Crystal record: ZnCd2 (Fm-3m)

This crystal was modelled from ZnSn2 (Fm-3m) by replacing Sn by Cd.

How was it computed?
We optimised the atoms and lattice with plane-wave r2SCAN in our DFT code, keeping the symmetry. For comparison we relaxed it with the hybrid HSE06 (our DFT code).

Computing times, on virtual CPUs of a shared AMD EPYC server
Method | k-points | One run
r2SCAN (our DFT code) | 11×11×11 | 16 s on 1 CPU
mBEEF (VASP) | 11×11×11 | not given
r2SCAN+rVV10 (our DFT code) | 11×11×11 | 16 s on 1 CPU
HSE06 (our DFT code) | 9×9×9 | 30 s on 4 CPUs
RPA@r2SCAN (VASP) | n/a | not given
One run is the wall time to compute the 3-atom cell from scratch, at fixed geometry with those k-points, plus any analysis of its bands, orbitals and charges, which differs between methods. The RPA's time for a cell covers about twenty starts of its program, on the primitive cell and several k-meshes, which count as one run.

The plasma energy is the unscreened one, from the bands' slopes on the Fermi surface, which was sampled on a fine grid of its own, and not on the k-mesh. It is not the plasmon's energy, which is shifted by transitions between bands. Among metals that have been measured, Drude fits to optical data mostly come within 10% of such values for simple and noble metals. They are up to about 40% lower for transition metals and their compounds, and lower still for strongly correlated ones. The resistivity is only the part that phonons cause in a perfect, ordered crystal, by the Boltzmann equation with harmonic phonons and no thermal expansion. ABINIT's is scaled to our DFT code's PBEsol plasma energy. In tests, half of 74 compounds measured 1.1 to 2 times r2SCAN's value, or 1.2 to 2.1 times PBEsol's, in part from their defects. A quarter measured more, carbides often several times as much, and a few about a third less than was computed. HSE06 tends to make a metal's bands too wide and its moments too large, so a GGA is often nearer to measurement.

Where are the atoms?
The crystal is cubic (Fm-3m). Its primitive cell in extended XYZ format, in Å:
3
Lattice="0 3.1812 3.1812 3.1812 0 3.1812 3.1812 3.1812 0" pbc="T T T"
Zn 0 0 0
Cd 1.591 1.591 1.591
Cd 4.772 4.772 4.772

What does the calculation predict?
Property | Method and value
Formation energy (eV/atom) | r2SCAN gives 0.072, HSE06 gives 0.072
Volume per atom (Å³) | r2SCAN gives 21.46, HSE06 gives 22.18
Resistivity from phonons at 300 K (mean over directions), in μΩ cm | r2SCAN gives 5.9
Drude plasma energy (mean over directions), in eV | r2SCAN gives 8.73

It has no band gap in r2SCAN, and the states at the Fermi level are mainly Cd p and Zn p. It has none in HSE06 either.

What is known of its stability?
At 0 K, r2SCAN finds no imaginary vibration in a supercell of 192 atoms. In r2SCAN it is unstable against its elements. The RPA's numerical error is about 5 meV per atom in a crystal with a clear gap and 15 in one without, or at times three times that, so it doesn't resolve smaller differences. In RPA@r2SCAN (VASP), at the r2SCAN geometry, this crystal's formation energy from the elements is 0.081 eV/atom.